Relaxed structures: BiSbTe2Se

Sheets with different numbers of (0001) layers were taken from layered BiSbTe2Se, stacked as in the bulk. Indices refer to the conventional cell of the ordered crystal (R3m). Each sheet stands free in vacuum, and its atoms and in-plane lattice relaxed.

A sheet of BiSbTe2Se (R3m), 1 layer, relaxed in PBE+D3(BJ):
5
Lattice="4.2192 0 0 -2.1096 3.6539 0 0 0 20.3167" pbc="T T F"
Te 0 2.436 6.474
Sb 2.11 1.218 8.205
Te 0 0 10.194
Bi 0 2.436 12.311
Se 2.11 1.218 13.835

A sheet of BiSbTe2Se (R3m), 2 layers, relaxed in PBE+D3(BJ):
10
Lattice="4.2326 0 0 -2.1163 3.6656 0 0 0 30.0969" pbc="T T F"
Te 0 2.444 6.436
Sb 2.116 1.222 8.155
Te 0 0 10.148
Bi 0 2.444 12.242
Se 2.116 1.222 13.783
Te 0 0 16.312
Sb 0 2.444 18.042
Te 2.116 1.222 20.023
Bi 0 0 22.142
Se 0 2.444 23.654

A sheet of BiSbTe2Se (R3m), 3 layers, relaxed in PBE+D3(BJ):
15
Lattice="4.2391 0 0 -2.1196 3.6712 0 0 0 39.8771" pbc="T T F"
Te 0 2.447 6.433
Sb 2.12 1.224 8.146
Te 0 0 10.138
Bi 0 2.447 12.223
Se 2.12 1.224 13.763
Te 0 0 16.268
Sb 0 2.447 17.988
Te 2.12 1.224 19.978
Bi 0 0 22.07
Se 0 2.447 23.606
Te 2.12 1.224 26.112
Sb 0 0 27.839
Te 0 2.447 29.818
Bi 2.12 1.224 31.933
Se 0 0 33.442
